Cubic KNaO from first principles

The starting structure is that of Na2O (Fm-3m), with half of the Na replaced by K in one ordered arrangement.

Method
We optimised the atoms and lattice with plane-wave PBE in Quantum ESPRESSO, keeping the symmetry. We then ran G0W0@PBEsol (VASP) on the result. For comparison we relaxed it with the machine-learned potential MACE-MPA-0 and r2SCAN (VASP).

Computing times, on virtual CPUs of a shared server
Method | k-points | One run
PBE (Quantum ESPRESSO) | 9×9×9 | 1.8 min on 1 CPU
r2SCAN (VASP) | 9×9×9 | not given
HSE06 (VASP) | 5×5×5 | not given
G0W0@PBEsol (VASP) | 4×4×4 | not given
MACE-MPA-0 | n/a | under 1 s on 1 CPU
One run is the wall time to compute the 3-atom cell from scratch, at fixed geometry with those k-points, plus any analysis of its bands, orbitals and charges, which differs between methods.

A machine-learned potential finds that this structure, once disturbed, distorts and gains at least 44 meV per atom. The G0W0@PBEsol gap is rough, as its k-mesh is coarse.

Structure
{"space_group": "F-43m (No. 216)", "abc_angstrom": [6.104, 6.104, 6.104], "angles": [90, 90, 90], "sites": [["O", "4a", 0, 0, 0], ["Na", "4d", 0.25, 0.25, 0.75], ["K", "4c", 0.25, 0.25, 0.25]]}

Properties
Band gap (eV): PBE gives 1.70, G0W0@PBEsol gives 3.14, r2SCAN gives 2.27
Formation energy (eV/atom): PBE gives −1.031, MACE-MPA-0 gives −1.137
Volume per atom (Å³): PBE gives 18.95, MACE-MPA-0 gives 19.13, r2SCAN gives 18.10
Harmonic-mean electron mass (m_e): PBE gives 0.359
Highest TO phonon at Γ (cm⁻¹): PBE gives 236, MACE-MPA-0 gives 229

In PBE the gap is indirect; the valence edge is mainly O p; the conduction edge is mainly K s and Na s.

Stability
At 0 K, PBE finds no imaginary vibration at the zone centre, though PBE in the program VASP finds almost no stiffness against one strain.